Relaxed structures: PdAuBi6

One point defect at a time was put into PdAuBi6: Au-on-Pd antisite; Au vacancy; Bi-on-Au antisite. The perfect cell has 32 atoms. Its lattice was held, and the atoms relaxed.

A neutral Au-on-Pd antisite in PdAuBi6 (R-3), 32-atom cell, relaxed in r2SCAN:
{"group": "R-3", "cell": {"a": 14.084, "c": 15.827}, "sites": [["Au", "3a", 0, 0, 0], ["Au", "3b", 0, 0, 0.5], ["Au", "9d", 0, 0.5, 0.5], ["Bi", "18f", 0.0059, 0.1462, 0.2504], ["Bi", "18f", 0.0067, 0.6473, 0.2506], ["Bi", "18f", 0.0201, 0.1913, 0.586], ["Bi", "18f", 0.0274, 0.8327, 0.0836], ["Pd", "9e", 0, 0.5, 0]]}

A neutral Au-on-Pd antisite in PdAuBi6 (R-3), 32-atom cell, relaxed in PBEsol:
{"group": "R-3", "cell": {"a": 13.98, "c": 15.581}, "sites": [["Au", "3a", 0, 0, 0], ["Au", "3b", 0, 0, 0.5], ["Au", "9d", 0, 0.5, 0.5], ["Bi", "18f", 0.0056, 0.1456, 0.2501], ["Bi", "18f", 0.0067, 0.6464, 0.2503], ["Bi", "18f", 0.0208, 0.1909, 0.5866], ["Bi", "18f", 0.0278, 0.8322, 0.0825], ["Pd", "9e", 0, 0.5, 0]]}

A neutral Au vacancy in PdAuBi6 (R-3), 32-atom cell, relaxed in r2SCAN:
{"group": "R-3", "cell": {"a": 14.084, "c": 15.827}, "sites": [["Au", "9d", 0, 0.5, 0.5], ["Bi", "18f", 0.001, 0.3537, 0.7451], ["Bi", "18f", 0.0057, 0.1458, 0.2528], ["Bi", "18f", 0.0086, 0.189, 0.5654], ["Bi", "18f", 0.0332, 0.8462, 0.0885], ["Pd", "3a", 0, 0, 0], ["Pd", "9e", 0, 0.5, 0]]}

A neutral Au vacancy in PdAuBi6 (R-3), 32-atom cell, relaxed in PBEsol:
{"group": "R-3", "cell": {"a": 13.98, "c": 15.581}, "sites": [["Au", "9d", 0, 0.5, 0.5], ["Bi", "18f", 0.0012, 0.6459, 0.2546], ["Bi", "18f", 0.0028, 0.1435, 0.2547], ["Bi", "18f", 0.0155, 0.1869, 0.5754], ["Bi", "18f", 0.03, 0.8395, 0.0843], ["Pd", "3a", 0, 0, 0], ["Pd", "9e", 0, 0.5, 0]]}

A neutral Bi-on-Au antisite in PdAuBi6 (R-3), 32-atom cell, relaxed in r2SCAN:
{"group": "R-3", "cell": {"a": 14.084, "c": 15.827}, "sites": [["Au", "9d", 0, 0.5, 0.5], ["Bi", "3b", 0, 0, 0.5], ["Bi", "18f", 0.0059, 0.6469, 0.2489], ["Bi", "18f", 0.0068, 0.1464, 0.2509], ["Bi", "18f", 0.0231, 0.8403, 0.0851], ["Bi", "18f", 0.028, 0.2116, 0.5921], ["Pd", "3a", 0, 0, 0], ["Pd", "9e", 0, 0.5, 0]]}

A neutral Bi-on-Au antisite in PdAuBi6 (R-3), 32-atom cell, relaxed in PBEsol:
{"group": "R-3", "cell": {"a": 13.98, "c": 15.581}, "sites": [["Au", "9d", 0, 0.5, 0.5], ["Bi", "3b", 0, 0, 0.5], ["Bi", "18f", 0.0041, 0.6444, 0.2501], ["Bi", "18f", 0.0053, 0.1453, 0.2522], ["Bi", "18f", 0.0231, 0.8396, 0.0844], ["Bi", "18f", 0.0282, 0.2112, 0.5919], ["Pd", "3a", 0, 0, 0], ["Pd", "9e", 0, 0.5, 0]]}
